Relaxed structures: Sb2S3

A uniaxial stress strained a sheet of Sb2S3 along a shortest lattice vector. Positive strain is tensile. The atoms and the rest of the lattice relaxed, so that the only stress is the imposed one.

A sheet of Sb2S3, +1.2% uniaxial strain along a shortest lattice vector, relaxed in PBEsol (Quantum ESPRESSO):
5
Lattice="-1.9558 -3.3356 0 3.9117 0 0 0 0 19.5122" pbc="T T F"
S 1.956 -1.137 6.536
Sb 0 -2.243 7.964
S 0 0 9.756
Sb 1.956 -1.092 11.548
S 0 -2.199 12.976

A sheet of Sb2S3, +2.4% uniaxial strain along a shortest lattice vector, relaxed in PBEsol (Quantum ESPRESSO):
5
Lattice="-1.979 -3.3237 0 3.9581 0 0 0 0 19.5122" pbc="T T F"
S 1.979 -1.157 6.55
Sb 0 -2.254 7.97
S 0 0 9.756
Sb 1.979 -1.07 11.542
S 0 -2.167 12.962

A sheet of Sb2S3, +4.8% uniaxial strain along a shortest lattice vector, relaxed in PBEsol (Quantum ESPRESSO):
5
Lattice="-2.0254 -3.3004 0 4.0508 0 0 0 0 19.5122" pbc="T T F"
S 2.025 -1.196 6.579
Sb 0 -2.273 7.983
S 0 0 9.756
Sb 2.025 -1.027 11.53
S 0 -2.104 12.933

A sheet of Sb2S3, +4.8% uniaxial strain along a shortest lattice vector, other dimensions held, relaxed in PBEsol (Quantum ESPRESSO):
5
Lattice="-2.0254 -3.3474 0 4.0508 0 0 0 0 19.5122" pbc="T T F"
S 2.025 -1.188 6.605
Sb 0 -2.288 7.994
S 0 0 9.756
Sb 2.025 -1.06 11.518
S 0 -2.16 12.907
